Relaxed structures: K2ZrO3

In K2ZrO3, one K atom in 8 was replaced by Ca, Rb or Ba. All runs used one cell of 24 atoms, in which the atoms and the lattice relaxed.

Ca substituting for K in K2ZrO3 (Pnma), 1 in 8, relaxed in r2SCAN (VASP):
24
Lattice="-5.8263 -0.2286 0.1137 0.1208 -0.2917 -6.9888 -0.4242 -10.9872 -0.4542" pbc="T T T"
O -2.934 -7.985 -6.502
K -4.3 -5.563 -6.413
O -1.375 -2.216 -6.41
K -4.367 -1.963 -6.165
Zr -4.58 -9.175 -6.009
O -5.883 -7.613 -5.885
Zr -1.69 -8.19 -4.893
O -6.081 -10.014 -4.749
K -1.501 -4.244 -4.532
O -3.318 -9.541 -4.381
K -1.477 -0.756 -4.274
O -4.428 -3.833 -4.219
O -2.003 -6.653 -3.789
K -4.585 -6.55 -3.23
Ca -4.819 -10.608 -2.831
Zr -4.44 -3.119 -2.426
O -3.004 -1.554 -2.319
O -5.831 -1.593 -2.031
O -5.924 -4.231 -1.498
O -3.014 -4.006 -1.261
K -1.569 -6.303 -1.237
Zr -1.524 -2.555 -1.221
K -1.892 -10.111 -0.931
O -4.67 -10.172 -0.518

Ca substituting for K in K2ZrO3 (Pnma), 1 in 8, relaxed in PBEsol (VASP):
24
Lattice="-5.8079 -0.1038 0.039 0.0387 -0.3397 -7.002 -0.196 -10.9613 -0.5327" pbc="T T T"
O -2.911 -7.846 -6.557
K -4.304 -5.49 -6.524
O -1.44 -2.23 -6.454
K -4.376 -1.918 -6.256
O -5.84 -7.604 -6.217
Zr -4.484 -9.104 -6.141
Zr -1.588 -8.179 -5.017
O -5.927 -9.778 -4.722
O -3.154 -9.569 -4.57
K -1.462 -4.237 -4.555
O -4.378 -3.781 -4.282
K -1.481 -0.757 -4.309
O -1.773 -6.705 -3.813
K -4.378 -6.463 -3.249
Ca -4.589 -10.543 -2.978
Zr -4.381 -3.03 -2.502
O -2.976 -1.46 -2.274
O -5.794 -1.492 -2.188
O -5.829 -4.075 -1.491
O -2.929 -3.992 -1.431
K -1.46 -6.233 -1.297
Zr -1.477 -2.526 -1.251
K -1.707 -10.053 -1.111
O -4.561 -9.998 -0.68

Rb substituting for K in K2ZrO3 (Pnma), 1 in 8, relaxed in r2SCAN (VASP):
24
Lattice="-5.8897 0.015 -0.0081 -0.0097 0.04 -7.0233 0.0268 -10.5004 0.0602" pbc="T T T"
K -4.32 -4.308 -6.203
O -1.997 -2.618 -6.226
K -4.325 -0.862 -6.217
Zr -4.258 -7.792 -5.882
O -5.793 -9.156 -5.431
O -5.798 -6.465 -5.317
O -2.833 -9.18 -5.214
O -2.861 -6.489 -5.038
Zr -1.318 -7.85 -4.608
K -1.376 -4.321 -4.275
K -1.37 -0.875 -4.303
O -4.933 -2.564 -4.242
Rb -4.432 -9.539 -2.692
O -1.017 -7.947 -2.724
K -4.517 -6.085 -2.716
Zr -4.56 -2.613 -2.366
O -3.026 -3.97 -1.872
O -2.997 -1.29 -1.858
O -0.08 -3.986 -1.609
O -0.06 -1.303 -1.54
Zr -1.615 -2.645 -1.079
K -1.559 -6.168 -0.8
K -1.52 -9.627 -0.718
O -3.905 -7.692 -0.726

Rb substituting for K in K2ZrO3 (Pnma), 1 in 8, relaxed in PBEsol (VASP):
24
Lattice="-5.8623 0.0146 -0.0078 -0.0094 0.0378 -6.9763 0.026 -10.4587 0.0568" pbc="T T T"
K -4.303 -4.289 -6.161
O -2.007 -2.61 -6.176
K -4.305 -0.859 -6.178
Zr -4.225 -7.765 -5.844
O -5.757 -9.125 -5.393
O -5.762 -6.439 -5.288
O -2.811 -9.149 -5.17
O -2.838 -6.463 -5.006
Zr -1.299 -7.82 -4.575
K -1.364 -0.877 -4.278
K -1.372 -4.306 -4.249
O -4.93 -2.553 -4.227
Rb -4.415 -9.503 -2.678
O -0.987 -7.91 -2.694
K -4.494 -6.064 -2.696
Zr -4.552 -2.602 -2.354
O -3.022 -3.956 -1.868
O -2.996 -1.281 -1.847
O -0.089 -3.972 -1.599
O -0.071 -1.293 -1.531
Zr -1.62 -2.634 -1.074
K -1.554 -6.143 -0.796
K -1.511 -9.586 -0.714
O -3.864 -7.674 -0.734

Ba substituting for K in K2ZrO3 (Pnma), 1 in 8, relaxed in r2SCAN (VASP):
24
Lattice="-5.886 0.0159 -0.004 -0.0046 -0.0397 -7.0528 0.0286 -10.4996 -0.0599" pbc="T T T"
O -1.982 -2.587 -6.354
K -4.299 -4.377 -6.301
K -4.327 -0.976 -6.246
Zr -4.243 -7.904 -5.966
O -5.771 -6.565 -5.481
O -5.743 -9.272 -5.308
O -2.811 -6.56 -5.289
O -2.867 -9.259 -5.099
Zr -1.295 -7.899 -4.656
K -1.366 -4.354 -4.428
K -1.403 -0.97 -4.367
O -4.915 -2.691 -4.331
Ba -4.498 -9.624 -2.783
O -0.879 -7.893 -2.772
K -4.52 -6.057 -2.744
Zr -4.568 -2.63 -2.45
O -3.018 -3.952 -1.92
O -3.046 -1.208 -1.947
O -0.093 -1.203 -1.75
O -0.079 -3.949 -1.626
Zr -1.625 -2.585 -1.18
O -3.923 -8.023 -0.824
K -1.543 -6.117 -0.845
K -1.531 -9.626 -0.733

Ba substituting for K in K2ZrO3 (Pnma), 1 in 8, relaxed in PBEsol (VASP):
24
Lattice="-5.8562 0.0139 -0.0046 -0.0053 -0.0471 -7.0136 0.0249 -10.4489 -0.0709" pbc="T T T"
K -4.281 -4.368 -6.281
O -1.985 -2.565 -6.317
K -4.308 -0.989 -6.205
Zr -4.218 -7.879 -5.941
O -5.744 -6.544 -5.473
O -5.711 -9.24 -5.273
O -2.795 -6.534 -5.271
O -2.857 -9.221 -5.052
Zr -1.285 -7.867 -4.632
K -1.363 -4.331 -4.418
O -4.904 -2.708 -4.321
K -1.399 -0.964 -4.34
Ba -4.483 -9.582 -2.779
O -0.853 -7.856 -2.755
K -4.49 -6.031 -2.736
Zr -4.553 -2.619 -2.444
O -3.04 -1.197 -1.953
O -3.01 -3.936 -1.907
O -0.101 -1.188 -1.759
O -0.084 -3.928 -1.607
Zr -1.625 -2.566 -1.179
O -3.898 -8.01 -0.834
K -1.525 -6.088 -0.845
K -1.527 -9.577 -0.746
